Relaxed structures: RbKAlF5

In RbKAlF5, one K atom in 4 was replaced by Sr or Tl. All runs used one cell of 32 atoms, in which the atoms and the lattice relaxed.

Sr substituting for K in RbKAlF5 (Pmmm), 1 in 4, relaxed in r2SCAN:
{"group": "Fmmm", "cell": {"a": 11.624, "b": 12.823, "c": 14.899}, "sites": [["Al", "16n", 0.247, 0, 0.125], ["F", "8d", 0.25, 0, 0.25], ["F", "8g", 0.2438, 0, 0], ["F", "32p", 0.1334, 0.0955, 0.1214], ["F", "32p", 0.1469, 0.0992, 0.3756], ["K", "4b", 0, 0, 0.5], ["K", "8i", 0, 0, 0.257], ["Rb", "8e", 0.25, 0.25, 0], ["Rb", "8f", 0.25, 0.25, 0.25], ["Sr", "4a", 0, 0, 0]]}

Sr substituting for K in RbKAlF5 (Pmmm), 1 in 4, relaxed in PBEsol:
{"group": "Fmmm", "cell": {"a": 11.616, "b": 12.786, "c": 14.967}, "sites": [["Al", "16n", 0.2468, 0, 0.1248], ["F", "8d", 0.25, 0, 0.25], ["F", "8g", 0.245, 0, 0], ["F", "32p", 0.1325, 0.0961, 0.1203], ["F", "32p", 0.1466, 0.1001, 0.3754], ["K", "4b", 0, 0, 0.5], ["K", "8i", 0, 0, 0.2569], ["Rb", "8e", 0.25, 0.25, 0], ["Rb", "8f", 0.25, 0.25, 0.25], ["Sr", "4a", 0, 0, 0]]}

Tl substituting for K in RbKAlF5 (Pmmm), 1 in 4, relaxed in r2SCAN:
{"group": "Fmmm", "cell": {"a": 11.944, "b": 12.445, "c": 14.913}, "sites": [["Al", "16n", 0.247, 0, 0.3746], ["F", "8d", 0.25, 0, 0.25], ["F", "8g", 0.2452, 0, 0.5], ["F", "32p", 0.1408, 0.1012, 0.374], ["F", "32p", 0.1469, 0.1017, 0.1256], ["K", "4b", 0, 0, 0.5], ["K", "8i", 0, 0, 0.249], ["Rb", "8e", 0.25, 0.25, 0], ["Rb", "8f", 0.25, 0.25, 0.25], ["Tl", "4a", 0, 0, 0]]}

Tl substituting for K in RbKAlF5 (Pmmm), 1 in 4, relaxed in PBEsol:
{"group": "Fmmm", "cell": {"a": 11.941, "b": 12.401, "c": 14.958}, "sites": [["Al", "16n", 0.2475, 0, 0.3747], ["F", "8d", 0.25, 0, 0.25], ["F", "8g", 0.2454, 0, 0.5], ["F", "32p", 0.1409, 0.102, 0.3741], ["F", "32p", 0.146, 0.1025, 0.1255], ["K", "4b", 0, 0, 0.5], ["K", "8i", 0, 0, 0.2493], ["Rb", "8e", 0.25, 0.25, 0], ["Rb", "8f", 0.25, 0.25, 0.25], ["Tl", "4a", 0, 0, 0]]}
